Computed properties of CuZnI3Br (P1)

This crystal was built from BeZnI4 (I222) by replacing 25% of the I by Br in an ordered pattern, then replacing Be by Cu.

How was it computed?
The DFT code relaxed the cell in rVV10, with the DFT code's soft PAW datasets, plane waves to 420 eV, Gaussian smearing of 0.1 eV. A copy was also relaxed with the hybrid HSE06+D3(BJ) and r2SCAN+D3(BJ).

Computing times, on virtual CPUs of a shared AMD EPYC server
Method | k-points | One run
rVV10 | 7×7×9 | 3.9 min on 1 CPU
r2SCAN+D3(BJ) | 7×7×9 | 2.4 min on 2 CPUs
HSE06+D3(BJ) | 7×7×9 | 2.3 min on 12 CPUs
One run is the wall time to compute the 6-atom cell from scratch, at fixed geometry with those k-points, plus any analysis of its bands, orbitals and charges, which differs between methods.

The formation energy's elemental references include the Br2 molecule and the I2 molecule. HSE06+D3(BJ): In tests on layered crystals, this functional made a layer's own lattice about 1% too small, and put the layers about 3% too close. HSE06+D3(BJ) tends to make a metal's bands too wide and its moments too large, so a GGA is often nearer to measurement. The density of states is a broadened average over interpolated bands, and can be 20% or more from the value at the Fermi level itself. The geometry comes from the rVV10 functional, which tends to make lattice constants too large, by up to about 3%.

Where are the atoms?
The crystal is triclinic, P1 (No. 1), with a = 5.498 Å, b = 6.490 Å, c = 6.915 Å, α = 62.0°, β = 68.5°, γ = 89.3°. Its sites are Cu (0.996, 0.503, 0.992); Zn (0.995, 0.004, 0.997); Br (0.877, 0.375, 0.748); I (0.388, 0.874, 0.740), (0.135, 0.123, 0.265), (0.609, 0.621, 0.259).

What is known of its stability?
At 0 K, rVV10 finds no imaginary vibration at the zone centre.

What does the calculation predict?
Formation energy (eV/atom): rVV10 gives −0.660, HSE06+D3(BJ) gives −0.653, r2SCAN+D3(BJ) gives −0.627
Volume per atom (Å³): rVV10 gives 33.14, HSE06+D3(BJ) gives 30.53, r2SCAN+D3(BJ) gives 33.32
Bulk modulus (GPa): rVV10 gives 14
Density of states at E_F (states/eV per atom): rVV10 gives 1.09, HSE06+D3(BJ) gives 0.40, r2SCAN+D3(BJ) gives 1.11
Shear modulus (GPa): rVV10 gives 4

It has no band gap in rVV10, and the states at the Fermi level are mainly I p and Cu d. It has none in HSE06+D3(BJ) either.